Relaxed structures: NbNO

A uniaxial stress strained NbNO along [001]. Positive strain is tensile. The atoms and the rest of the lattice relaxed, so that the only stress is the imposed one.

NbNO (P21/c), -3% uniaxial strain along [001], relaxed in PBE (GPAW):
{"group": "P2_1/c", "cell": {"a": 5.02, "b": 5.092, "c": 5.055, "beta": 99.63}, "sites": [["N", "4e", 0.4436, 0.7444, 0.9796], ["Nb", "4e", 0.2928, 0.0482, 0.2187], ["O", "4e", 0.0643, 0.1697, 0.8404]]}

NbNO (P21/c), -1.5% uniaxial strain along [001], relaxed in PBE (GPAW):
{"group": "P2_1/c", "cell": {"a": 5.009, "b": 5.068, "c": 5.134, "beta": 99.73}, "sites": [["N", "4e", 0.4437, 0.7448, 0.9772], ["Nb", "4e", 0.2932, 0.0489, 0.2192], ["O", "4e", 0.0624, 0.1752, 0.846]]}

NbNO (P21/c), +1.5% uniaxial strain along [001], relaxed in PBE (GPAW):
{"group": "P2_1/c", "cell": {"a": 4.983, "b": 5.028, "c": 5.29, "beta": 99.87}, "sites": [["N", "4e", 0.4445, 0.7454, 0.972], ["Nb", "4e", 0.2932, 0.0494, 0.2205], ["O", "4e", 0.0597, 0.1817, 0.8527]]}

NbNO (P21/c), +3% uniaxial strain along [001], relaxed in PBE (GPAW):
{"group": "P2_1/c", "cell": {"a": 4.97, "b": 5.01, "c": 5.368, "beta": 99.89}, "sites": [["N", "4e", 0.4455, 0.7455, 0.9691], ["Nb", "4e", 0.2928, 0.0494, 0.2214], ["O", "4e", 0.0587, 0.1836, 0.8546]]}

NbNO (P21/c), +3% uniaxial strain along [001], other dimensions held, relaxed in PBE (GPAW):
{"group": "P2_1/c", "cell": {"a": 5.0, "b": 5.047, "c": 5.368, "beta": 100.11}, "sites": [["N", "4e", 0.4481, 0.7453, 0.9674], ["Nb", "4e", 0.2922, 0.0506, 0.2222], ["O", "4e", 0.0584, 0.183, 0.8549]]}
